HfZrPd2Cu2Al2 (P-4m2)

The starting structure is a calculated one from the Open Quantum Materials Database.

How was it computed?
We optimised the atoms and lattice with plane-wave r2SCAN in our DFT code, keeping the symmetry. For comparison we relaxed it with PBEsol (our DFT code).

Computing times, on virtual CPUs of a shared AMD EPYC server
Method | k-points | One run
r2SCAN (our DFT code) | 8×8×6 | 88 s on 1 CPU
PBEsol (our DFT code) | 8×8×6 | 63 s on 1 CPU
TM (VASP) | 8×8×6 | not given
r2SCAN+SOC (our DFT code) | 8×8×6 | 1.9 min on 2 CPUs
HSE06 (our DFT code) | 7×7×5 | 1.7 min on 6 CPUs
HSE12s (our DFT code) | 7×7×5 | 1.8 min on 6 CPUs
One run is the wall time to compute the 8-atom cell from scratch, at fixed geometry with those k-points, plus any analysis of its bands, orbitals and charges, which differs between methods.

The resistivity is only the part that phonons cause in a perfect, ordered crystal, by the Boltzmann equation with harmonic phonons and no thermal expansion. In tests, half of 74 compounds measured 1.1 to 2 times r2SCAN's value, or 1.2 to 2.1 times PBEsol's, in part from their defects. A quarter measured more, carbides often several times as much, and a few about a third less than was computed. Spin-orbit coupling is left out, and can matter with Hf: in tests with Ta, W, Re, Ir and Pt, leaving it out put the resistivity 4 to 36% low. The mean over directions is the inverse of the mean conductivity, and is near a polycrystal's value.

Where are the atoms?
data_HfZrPd2Cu2Al2
_symmetry_space_group_name_H-M 'P-4m2'
_symmetry_Int_Tables_number 115
_cell_length_a 4.448
_cell_length_b 4.448
_cell_length_c 6.335
_cell_angle_alpha 90
_cell_angle_beta 90
_cell_angle_gamma 90
loop_
_atom_site_label
_atom_site_fract_x
_atom_site_fract_y
_atom_site_fract_z
Al1 0.5 0.5 0
Al2 0 0 0.5
Cu1 0.5 0 0.2454
Zr1 0.5 0.5 0.5
Pd1 0 0.5 0.2456
Hf1 0 0 0

What does the calculation predict?
Formation energy (eV/atom): r2SCAN gives −0.618, PBEsol gives −0.604
Volume per atom (Å³): r2SCAN gives 15.67, PBEsol gives 15.43
Resistivity from phonons at 300 K (mean over directions), in μΩ cm: r2SCAN gives 37.4, PBEsol gives 40.4
Bulk modulus (GPa): PBEsol gives 157

It has no band gap in r2SCAN. It has none in HSE06 or HSE12s either.

What is known of its stability?
At 0 K, r2SCAN finds no imaginary vibration in a supercell of 144 atoms.